Computed properties of NaGaSe2 (I-42d)

The starting structure is that of AgGaS2 (Cc), with Ag replaced by Na and S replaced by Se.

We optimised the atoms and lattice with plane-wave PBEsol in VASP, keeping the symmetry. We then ran the hybrid HSEsol (VASP) and r2SCAN (GPAW) on the result. For comparison we relaxed it with the machine-learned potential PET-OMat-S.

Computing times, on virtual CPUs of a shared server
Method | k-points | One run
PBEsol (VASP) | 6×6×6 | not given
r2SCAN (GPAW) | 6×6×6 | 19 min on 2 CPUs
HSEsol (VASP) | 3×3×3 | not given
PET-OMat-S | n/a | under 1 s on 1 CPU
One run is the wall time to compute the 8-atom cell from scratch, at fixed geometry with those k-points, plus any analysis of its bands, orbitals and charges, which differs between methods.

Property | Method and value
Band gap (eV) | PBEsol gives 1.74, HSEsol gives 2.70, r2SCAN gives 2.41
Formation energy (eV/atom) | PBEsol gives −0.824, PET-OMat-S gives −0.860
Volume per atom (Å³) | PBEsol gives 26.12, PET-OMat-S gives 27.66
Mean static permittivity | PBEsol gives 9.5
Bulk modulus (GPa) | PET-OMat-S gives 27
Harmonic-mean electron mass (m_e) | PBEsol gives 0.200, r2SCAN gives 0.240
Harmonic-mean hole mass (m_e) | PBEsol gives 0.45, r2SCAN gives 0.52
Mean electronic permittivity | PBEsol gives 5.62
Highest TO phonon at Γ (cm⁻¹) | PBEsol gives 254, PET-OMat-S gives 239

In PBEsol the gap is direct; the valence edge is mainly Se p.

At 0 K, PBEsol finds almost no stiffness against one strain.

The crystal is tetragonal, I-42d (No. 122), with a = 6.660 Å, c = 9.421 Å. Its sites are Na 4a (0, 0, 0); Ga 4b (0, 0, 1/2); Se 8d (0.308, 1/4, 0.125). Na has 4 Se at 2.89 Å; Ga has 4 Se at 2.41 Å.